Relaxed structures: Hf3Zr3Al6C10

In Hf3Zr3Al6C10 at 10 GPa, every Zr atom was replaced by Ti, Nb or Ta. Each began in the structure of Hf3Zr3Al6C10, and the atoms and the lattice relaxed at 10 GPa within its symmetry.

Hf3Zr3Al6C10 (P3m1), at 10 GPa, relaxed in r2SCAN (VASP):
{"group": "P3m1", "cell": {"a": 3.287, "c": 27.027}, "sites": [["Al", "1a", 0, 0, 0.6778], ["Al", "1a", 0, 0, 0.8233], ["Al", "1b", "1/3", "2/3", 0.2499], ["Al", "1b", "1/3", "2/3", 0.7495], ["Al", "1c", "2/3", "1/3", 0.177], ["Al", "1c", "2/3", "1/3", 0.3225], ["C", "1a", 0, 0, 0.5493], ["C", "1a", 0, 0, 0.7507], ["C", "1a", 0, 0, 0.9496], ["C", "1b", "1/3", "2/3", 0.1519], ["C", "1b", "1/3", "2/3", 0.3474], ["C", "1b", "1/3", "2/3", 0.6534], ["C", "1b", "1/3", "2/3", 0.8492], ["C", "1c", "2/3", "1/3", 0.048], ["C", "1c", "2/3", "1/3", 0.2497], ["C", "1c", "2/3", "1/3", 0.4512], ["Hf", "1b", "1/3", "2/3", 0.5003], ["Hf", "1b", "1/3", "2/3", 0.9993], ["Hf", "1c", "2/3", "1/3", 0.9048], ["Zr", "1a", 0, 0, 0.0948], ["Zr", "1a", 0, 0, 0.4048], ["Zr", "1c", "2/3", "1/3", 0.5956]]}

Hf3Ti3Al6C10 (P3m1), at 10 GPa, relaxed in r2SCAN (VASP):
{"group": "P3m1", "cell": {"a": 3.225, "c": 26.315}, "sites": [["Al", "1a", 0, 0, 0.6706], ["Al", "1a", 0, 0, 0.821], ["Al", "1b", "1/3", "2/3", 0.252], ["Al", "1b", "1/3", "2/3", 0.7433], ["Al", "1c", "2/3", "1/3", 0.1767], ["Al", "1c", "2/3", "1/3", 0.327], ["C", "1a", 0, 0, 0.5504], ["C", "1a", 0, 0, 0.7463], ["C", "1a", 0, 0, 0.953], ["C", "1b", "1/3", "2/3", 0.1507], ["C", "1b", "1/3", "2/3", 0.3528], ["C", "1b", "1/3", "2/3", 0.6463], ["C", "1b", "1/3", "2/3", 0.8492], ["C", "1c", "2/3", "1/3", 0.0552], ["C", "1c", "2/3", "1/3", 0.2518], ["C", "1c", "2/3", "1/3", 0.4482], ["Hf", "1b", "1/3", "2/3", 0.0044], ["Hf", "1b", "1/3", "2/3", 0.4992], ["Hf", "1c", "2/3", "1/3", 0.9059], ["Ti", "1a", 0, 0, 0.0977], ["Ti", "1a", 0, 0, 0.4061], ["Ti", "1c", "2/3", "1/3", 0.592]]}

Hf3Ti3Al6C10 (P3m1), at 10 GPa, relaxed in PBE (VASP):
{"group": "P3m1", "cell": {"a": 3.236, "c": 26.38}, "sites": [["Al", "1a", 0, 0, 0.6701], ["Al", "1a", 0, 0, 0.8213], ["Al", "1b", "1/3", "2/3", 0.2519], ["Al", "1b", "1/3", "2/3", 0.7433], ["Al", "1c", "2/3", "1/3", 0.1763], ["Al", "1c", "2/3", "1/3", 0.3275], ["C", "1a", 0, 0, 0.5503], ["C", "1a", 0, 0, 0.7462], ["C", "1a", 0, 0, 0.9534], ["C", "1b", "1/3", "2/3", 0.1503], ["C", "1b", "1/3", "2/3", 0.3534], ["C", "1b", "1/3", "2/3", 0.6456], ["C", "1b", "1/3", "2/3", 0.8495], ["C", "1c", "2/3", "1/3", 0.0554], ["C", "1c", "2/3", "1/3", 0.2519], ["C", "1c", "2/3", "1/3", 0.4482], ["Hf", "1b", "1/3", "2/3", 0.0046], ["Hf", "1b", "1/3", "2/3", 0.4991], ["Hf", "1c", "2/3", "1/3", 0.9062], ["Ti", "1a", 0, 0, 0.0976], ["Ti", "1a", 0, 0, 0.4062], ["Ti", "1c", "2/3", "1/3", 0.5918]]}

Hf3Nb3Al6C10 (P3m1), at 10 GPa, relaxed in r2SCAN (VASP):
{"group": "P3m1", "cell": {"a": 3.25, "c": 26.538}, "sites": [["Al", "1a", 0, 0, 0.6746], ["Al", "1a", 0, 0, 0.8231], ["Al", "1b", "1/3", "2/3", 0.2485], ["Al", "1b", "1/3", "2/3", 0.75], ["Al", "1c", "2/3", "1/3", 0.1758], ["Al", "1c", "2/3", "1/3", 0.3243], ["C", "1a", 0, 0, 0.5493], ["C", "1a", 0, 0, 0.7485], ["C", "1a", 0, 0, 0.951], ["C", "1b", "1/3", "2/3", 0.152], ["C", "1b", "1/3", "2/3", 0.3502], ["C", "1b", "1/3", "2/3", 0.6487], ["C", "1b", "1/3", "2/3", 0.8483], ["C", "1c", "2/3", "1/3", 0.0518], ["C", "1c", "2/3", "1/3", 0.2503], ["C", "1c", "2/3", "1/3", 0.4496], ["Hf", "1b", "1/3", "2/3", 0.0035], ["Hf", "1b", "1/3", "2/3", 0.4995], ["Hf", "1c", "2/3", "1/3", 0.9069], ["Nb", "1a", 0, 0, 0.095], ["Nb", "1a", 0, 0, 0.4052], ["Nb", "1c", "2/3", "1/3", 0.5937]]}

Hf3Nb3Al6C10 (P3m1), at 10 GPa, relaxed in PBE (VASP):
{"group": "P3m1", "cell": {"a": 3.26, "c": 26.62}, "sites": [["Al", "1a", 0, 0, 0.6741], ["Al", "1a", 0, 0, 0.8234], ["Al", "1b", "1/3", "2/3", 0.2487], ["Al", "1b", "1/3", "2/3", 0.7501], ["Al", "1c", "2/3", "1/3", 0.1755], ["Al", "1c", "2/3", "1/3", 0.3247], ["C", "1a", 0, 0, 0.5492], ["C", "1a", 0, 0, 0.7483], ["C", "1a", 0, 0, 0.9514], ["C", "1b", "1/3", "2/3", 0.1514], ["C", "1b", "1/3", "2/3", 0.3508], ["C", "1b", "1/3", "2/3", 0.6479], ["C", "1b", "1/3", "2/3", 0.8486], ["C", "1c", "2/3", "1/3", 0.052], ["C", "1c", "2/3", "1/3", 0.2504], ["C", "1c", "2/3", "1/3", 0.4496], ["Hf", "1b", "1/3", "2/3", 0.0035], ["Hf", "1b", "1/3", "2/3", 0.4994], ["Hf", "1c", "2/3", "1/3", 0.9071], ["Nb", "1a", 0, 0, 0.0949], ["Nb", "1a", 0, 0, 0.4054], ["Nb", "1c", "2/3", "1/3", 0.5934]]}

Hf3Ta3Al6C10 (P3m1), at 10 GPa, relaxed in r2SCAN (VASP):
{"group": "P3m1", "cell": {"a": 3.246, "c": 26.53}, "sites": [["Al", "1a", 0, 0, 0.6748], ["Al", "1a", 0, 0, 0.8235], ["Al", "1b", "1/3", "2/3", 0.2493], ["Al", "1b", "1/3", "2/3", 0.7515], ["Al", "1c", "2/3", "1/3", 0.1758], ["Al", "1c", "2/3", "1/3", 0.3244], ["C", "1a", 0, 0, 0.5495], ["C", "1a", 0, 0, 0.7485], ["C", "1a", 0, 0, 0.951], ["C", "1b", "1/3", "2/3", 0.1513], ["C", "1b", "1/3", "2/3", 0.3501], ["C", "1b", "1/3", "2/3", 0.6478], ["C", "1b", "1/3", "2/3", 0.8479], ["C", "1c", "2/3", "1/3", 0.0524], ["C", "1c", "2/3", "1/3", 0.2503], ["C", "1c", "2/3", "1/3", 0.449], ["Hf", "1b", "1/3", "2/3", 0.0035], ["Hf", "1b", "1/3", "2/3", 0.4991], ["Hf", "1c", "2/3", "1/3", 0.9072], ["Ta", "1a", 0, 0, 0.0946], ["Ta", "1a", 0, 0, 0.4054], ["Ta", "1c", "2/3", "1/3", 0.5932]]}

Hf3Ta3Al6C10 (P3m1), at 10 GPa, relaxed in PBE (VASP):
{"group": "P3m1", "cell": {"a": 3.257, "c": 26.636}, "sites": [["Al", "1a", 0, 0, 0.6745], ["Al", "1a", 0, 0, 0.8238], ["Al", "1b", "1/3", "2/3", 0.2495], ["Al", "1b", "1/3", "2/3", 0.7515], ["Al", "1c", "2/3", "1/3", 0.1756], ["Al", "1c", "2/3", "1/3", 0.3248], ["C", "1a", 0, 0, 0.5494], ["C", "1a", 0, 0, 0.7484], ["C", "1a", 0, 0, 0.9513], ["C", "1b", "1/3", "2/3", 0.1508], ["C", "1b", "1/3", "2/3", 0.3507], ["C", "1b", "1/3", "2/3", 0.6472], ["C", "1b", "1/3", "2/3", 0.8482], ["C", "1c", "2/3", "1/3", 0.0523], ["C", "1c", "2/3", "1/3", 0.2504], ["C", "1c", "2/3", "1/3", 0.4491], ["Hf", "1b", "1/3", "2/3", 0.0033], ["Hf", "1b", "1/3", "2/3", 0.4992], ["Hf", "1c", "2/3", "1/3", 0.9073], ["Ta", "1a", 0, 0, 0.0944], ["Ta", "1a", 0, 0, 0.4056], ["Ta", "1c", "2/3", "1/3", 0.593]]}
